Relaxed structures: K3ScCl6

In K3ScCl6, every Sc atom was replaced by P, Sb or Bi. Each began in the structure of K3ScCl6, and the atoms and the lattice relaxed within its symmetry.

K3ScCl6 (Fm-3m), unstable to distortion according to a learned potential, relaxed in PBEsol (VASP):
{"group": "Fm-3m", "cell": {"a": 10.711}, "sites": [["Cl", "24e", 0, 0, 0.2296], ["K", "4b", 0, 0, 0.5], ["K", "8c", 0.25, 0.25, 0.25], ["Sc", "4a", 0, 0, 0]]}

K3PCl6 (Fm-3m), unstable to distortion according to a learned potential, relaxed in PBEsol (VASP):
{"group": "Fm-3m", "cell": {"a": 10.551}, "sites": [["Cl", "24e", 0, 0, 0.2261], ["K", "4b", 0, 0, 0.5], ["K", "8c", 0.25, 0.25, 0.25], ["P", "4a", 0, 0, 0]]}

K3SbCl6 (Fm-3m), unstable to distortion according to a learned potential, relaxed in r2SCAN (VASP):
{"group": "Fm-3m", "cell": {"a": 11.106}, "sites": [["Cl", "24e", 0, 0, 0.2369], ["K", "4b", 0, 0, 0.5], ["K", "8c", 0.25, 0.25, 0.25], ["Sb", "4a", 0, 0, 0]]}

K3SbCl6 (Fm-3m), unstable to distortion according to a learned potential, relaxed in PBEsol (VASP):
{"group": "Fm-3m", "cell": {"a": 11.054}, "sites": [["Cl", "24e", 0, 0, 0.2371], ["K", "4b", 0, 0, 0.5], ["K", "8c", 0.25, 0.25, 0.25], ["Sb", "4a", 0, 0, 0]]}
